Relaxed structures: Al2PAs

In Al2PAs, a fraction x of the Al atoms was replaced by Ga. Every composition used one cell of 8 atoms with 4 of these sites, and the atoms and the lattice relaxed.

Al2PAs (P4/mmm), relaxed in PBEsol (VASP):
{"group": "P4/mmm", "cell": {"a": 3.639, "c": 5.147}, "sites": [["Al", "1a", 0, 0, 0], ["Al", "1d", 0.5, 0.5, 0.5], ["As", "1b", 0, 0, 0.5], ["P", "1c", 0.5, 0.5, 0]]}

Al2PAs (P4/mmm), relaxed in LDA (GPAW):
{"group": "P4/mmm", "cell": {"a": 3.616, "c": 5.114}, "sites": [["Al", "1a", 0, 0, 0], ["Al", "1d", 0.5, 0.5, 0.5], ["As", "1b", 0, 0, 0.5], ["P", "1c", 0.5, 0.5, 0]]}

Al3GaP2As2 (I4/mmm), relaxed in PBEsol (VASP):
{"group": "I4/mmm", "cell": {"a": 5.156, "c": 10.345}, "sites": [["Al", "2b", 0, 0, 0.5], ["Al", "4d", 0, 0.5, 0.25], ["As", "4e", 0, 0, 0.2524], ["Ga", "2a", 0, 0, 0], ["P", "4c", 0, 0.5, 0]]}

Al3GaP2As2 (I4/mmm), relaxed in vdW-DF3-opt2 (Quantum ESPRESSO):
{"group": "I4/mmm", "cell": {"a": 5.199, "c": 10.425}, "sites": [["Al", "2b", 0, 0, 0.5], ["Al", "4d", 0, 0.5, 0.25], ["As", "4e", 0, 0, 0.2536], ["Ga", "2a", 0, 0, 0], ["P", "4c", 0, 0.5, 0]]}

AlGaPAs (I-4m2), unstable to distortion according to a learned potential, relaxed in PBEsol (VASP):
{"group": "I-4m2", "cell": {"a": 5.173, "c": 10.389}, "sites": [["Al", "2b", 0, 0, 0.5], ["Al", "2d", 0, 0.5, 0.75], ["As", "4e", 0, 0, 0.2524], ["Ga", "2a", 0, 0, 0], ["Ga", "2c", 0, 0.5, 0.25], ["P", "4f", 0, 0.5, 0.5048]]}

AlGaPAs (I-4m2), unstable to distortion according to a learned potential, relaxed in LDA (GPAW):
{"group": "I-4m2", "cell": {"a": 5.144, "c": 10.332}, "sites": [["Al", "2b", 0, 0, 0.5], ["Al", "2d", 0, 0.5, 0.75], ["As", "4e", 0, 0, 0.2527], ["Ga", "2a", 0, 0, 0], ["Ga", "2c", 0, 0.5, 0.25], ["P", "4f", 0, 0.5, 0.5051]]}

AlGaPAs (I-4m2), unstable to distortion according to a learned potential, relaxed in vdW-DF3-opt2 (Quantum ESPRESSO):
{"group": "I-4m2", "cell": {"a": 5.218, "c": 10.503}, "sites": [["Al", "2b", 0, 0, 0.5], ["Al", "2d", 0, 0.5, 0.75], ["As", "4e", 0, 0, 0.2539], ["Ga", "2a", 0, 0, 0], ["Ga", "2c", 0, 0.5, 0.25], ["P", "4f", 0, 0.5, 0.507]]}

AlGaPAs (I-4m2), unstable to distortion according to a learned potential, relaxed in r2SCAN (VASP):
{"group": "I-4m2", "cell": {"a": 5.172, "c": 10.487}, "sites": [["Al", "2b", 0, 0, 0.5], ["Al", "2d", 0, 0.5, 0.75], ["As", "4e", 0, 0, 0.2534], ["Ga", "2a", 0, 0, 0], ["Ga", "2c", 0, 0.5, 0.25], ["P", "4f", 0, 0.5, 0.5062]]}

AlGa3P2As2 (I4/mmm), unstable to distortion according to a learned potential, relaxed in PBEsol (VASP):
{"group": "I4/mmm", "cell": {"a": 5.207, "c": 10.329}, "sites": [["Al", "2b", 0, 0, 0.5], ["As", "4c", 0, 0.5, 0], ["Ga", "2a", 0, 0, 0], ["Ga", "4d", 0, 0.5, 0.25], ["P", "4e", 0, 0, 0.254]]}

AlGa3P2As2 (I4/mmm), unstable to distortion according to a learned potential, relaxed in vdW-DF3-opt2 (Quantum ESPRESSO):
{"group": "I4/mmm", "cell": {"a": 5.257, "c": 10.443}, "sites": [["Al", "2b", 0, 0, 0.5], ["As", "4c", 0, 0.5, 0], ["Ga", "2a", 0, 0, 0], ["Ga", "4d", 0, 0.5, 0.25], ["P", "4e", 0, 0, 0.2562]]}

Ga2PAs (P4/mmm), relaxed in PBEsol (VASP):
{"group": "P4/mmm", "cell": {"a": 3.684, "c": 5.187}, "sites": [["As", "1b", 0, 0, 0.5], ["Ga", "1a", 0, 0, 0], ["Ga", "1d", 0.5, 0.5, 0.5], ["P", "1c", 0.5, 0.5, 0]]}

Ga2PAs (P4/mmm), relaxed in LDA (GPAW):
{"group": "P4/mmm", "cell": {"a": 3.664, "c": 5.166}, "sites": [["As", "1b", 0, 0, 0.5], ["Ga", "1a", 0, 0, 0], ["Ga", "1d", 0.5, 0.5, 0.5], ["P", "1c", 0.5, 0.5, 0]]}

Ga2PAs (P4/mmm), relaxed in vdW-DF3-opt2 (Quantum ESPRESSO):
{"group": "P4/mmm", "cell": {"a": 3.721, "c": 5.247}, "sites": [["As", "1b", 0, 0, 0.5], ["Ga", "1a", 0, 0, 0], ["Ga", "1d", 0.5, 0.5, 0.5], ["P", "1c", 0.5, 0.5, 0]]}
